Computed properties of Zr5Ti3N8 (P4/mmm)

The starting structure is that of ZrN (Fm-3m), with 3/8 of the Zr replaced by Ti in one ordered arrangement.

Structure relaxed by r2SCAN in our DFT code. Also run on that structure: the hybrid HSE06 (our DFT code). Relaxed separately: PBEsol (our DFT code) and the machine-learned potential SevenNet-0.

Computing times, on virtual CPUs of a shared AMD EPYC server
Method | k-points | One run
r2SCAN (our DFT code) | 10×10×2 | 77 s on 1 CPU
r2SCAN (VASP) | 10×10×2 | not given
PBEsol (our DFT code) | 10×10×2 | 42 s on 1 CPU
r2SCAN+rVV10 (VASP) | 10×10×2 | not given
HSE06 (our DFT code) | 10×10×2 | 49 s on 6 CPUs
SevenNet-0 | n/a | under 1 s on 1 CPU
One run is the wall time to compute the 16-atom cell from scratch, at fixed geometry with those k-points, plus any analysis of its bands, orbitals and charges, which differs between methods.

HSE06 tends to make a metal's bands too wide and its moments too large, so a GGA is often nearer to measurement. The density of states is a broadened average over interpolated bands, and can be 20% or more from the value at the Fermi level itself. The k-mesh alone can make changes of about 3% in the density of states, so its trend here is hardly resolved.

The crystal is tetragonal (P4/mmm). Its primitive cell in extended XYZ format, in Å:
16
Lattice="3.1714 0 0 0 3.1714 0 0 0 17.8282" pbc="T T T"
N 0 0 11.233
N 1.586 1.586 13.571
N 0 0 15.76
N 1.586 1.586 0
N 0 0 2.068
N 1.586 1.586 4.258
N 0 0 6.595
N 1.586 1.586 8.914
Ti 1.586 1.586 15.799
Ti 0 0 0
Ti 1.586 1.586 2.029
Zr 0 0 13.575
Zr 0 0 4.254
Zr 1.586 1.586 6.597
Zr 0 0 8.914
Zr 1.586 1.586 11.232

At 0 K, PBEsol finds no imaginary vibration at the zone centre.

Property | Method and value
Formation energy (eV/atom) | r2SCAN gives −1.889, PBEsol gives −1.872, SevenNet-0 gives −1.683
Bulk modulus (GPa) | PBEsol gives 272, SevenNet-0 gives 282
Density of states within 0.4 eV of E_F (states/eV per atom) | r2SCAN gives 0.37, PBEsol gives 0.37, HSE06 gives 0.31
Shear modulus (GPa) | PBEsol gives 174, SevenNet-0 gives 110